CsSrCl3 (Cmcm)

The starting structure is that of CsSrBr3 (P2_1), with Br replaced by Cl.

We optimised the atoms and lattice with plane-wave PBEsol in Quantum ESPRESSO, keeping the symmetry. We then ran the hybrid HSE06@PBE (GPAW) on the result. For comparison we relaxed it with the machine-learned potential MACE-MPA-0.

Computing times, on virtual CPUs of a shared server
Method | k-points | One run
PBEsol (Quantum ESPRESSO) | 6×2×6 | 1.7 min on 6 CPUs
HSE06@PBE (GPAW) | 3×1×3 | not given
MACE-MPA-0 | n/a | under 1 s on 1 CPU
One run is the wall time to compute the 10-atom cell from scratch, at fixed geometry with those k-points, plus any analysis of its bands, orbitals and charges, which differs between methods.

Orthorhombic, Cmcm (No. 63), with a = 4.302 Å, b = 14.362 Å, c = 10.746 Å
Cl 8f (0, 0.1296, 0.0476), 4c (0, 0.4371, 1/4)
Sr 4b (0, 1/2, 0)
Cs 4c (0, 0.2458, 3/4)

Cs has 8 Cl at 3.40 to 3.61 Å; Sr has 6 Cl at 2.83 to 2.89 Å.

Property | Method and value
Band gap (eV) | PBEsol gives 5.31, HSE06@PBE gives 6.80
Formation energy (eV/atom) | PBEsol gives −2.362, MACE-MPA-0 gives −2.417
Volume per atom (Å³) | PBEsol gives 33.20, MACE-MPA-0 gives 36.13
Bulk modulus (GPa) | PBEsol gives 19, MACE-MPA-0 gives 17
Harmonic-mean electron mass (m_e) | PBEsol gives 0.416
Harmonic-mean hole mass (m_e) | PBEsol gives 1.56
Shear modulus (GPa) | PBEsol gives 8, MACE-MPA-0 gives 8
Debye temperature from elasticity (K) | PBEsol gives 162, MACE-MPA-0 gives 160
Highest TO phonon at Γ (cm⁻¹) | PBEsol gives 225, MACE-MPA-0 gives 219

In PBEsol the gap is direct; the valence edge is mainly Cl p.

At 0 K, PBEsol finds no imaginary vibration at the zone centre.